Monoclinic Hf5ZrIr4Cu2 from first principles

Hf5ZrIr4Cu2 was derived from Zr3Co2Cu (Cmmm) by replacing Co by Ir, then replacing 83.3% of the Zr by Hf in an ordered pattern.

The geometry is from r2SCAN (VASP, 500 eV cutoff) under symmetry constraints. Values from PBEsol (GPAW) and the machine-learned potential SevenNet-0 follow a separate relaxation.

Computing times, on virtual CPUs of a shared Intel Xeon server
Method | k-points | One run
r2SCAN (VASP) | 6×6×5 | not given
r2SCAN (GPAW) | 6×6×5 | 5.6 min on 8 CPUs
PBEsol (GPAW) | 6×6×5 | 2.4 min on 8 CPUs
SevenNet-0 | n/a | under 1 s on 1 CPU
One run is the wall time to compute the 12-atom cell from scratch, at fixed geometry with those k-points, plus any analysis of its bands, orbitals and charges, which differs between methods.

The density of states is a broadened average over interpolated bands, and can be 20% or more from the value at the Fermi level itself.

Formation energy (eV/atom): r2SCAN gives −0.775, PBEsol gives −0.665, SevenNet-0 gives −0.662
Volume per atom (Å³): r2SCAN gives 17.18, PBEsol gives 16.94, SevenNet-0 gives 17.66
Bulk modulus (GPa): SevenNet-0 gives 158
Density of states within 0.4 eV of E_F (states/eV per atom): r2SCAN gives 0.54, PBEsol gives 0.62

It has no band gap in r2SCAN, and the states at the Fermi level are mainly Ir d and Hf d.

At 0 K, SevenNet-0 finds a vibration that is very soft or unstable. Its r2SCAN energy of mixing from Zr3Ir2Cu and Hf3Ir2Cu in the Cmmm structure is −3 meV/atom.

Monoclinic, C2/m (No. 12), with a = 9.140 Å, b = 6.568 Å, c = 7.236 Å, β = 108.4°
Ir 8j (0.084, 0.248, 0.337)
Cu 4e (1/4, 1/4, 0)
Hf 2a (0, 0, 0), 4i (0.168, 0, 0.671), 4i (0.333, 0, 0.329)
Zr 2b (0, 1/2, 0)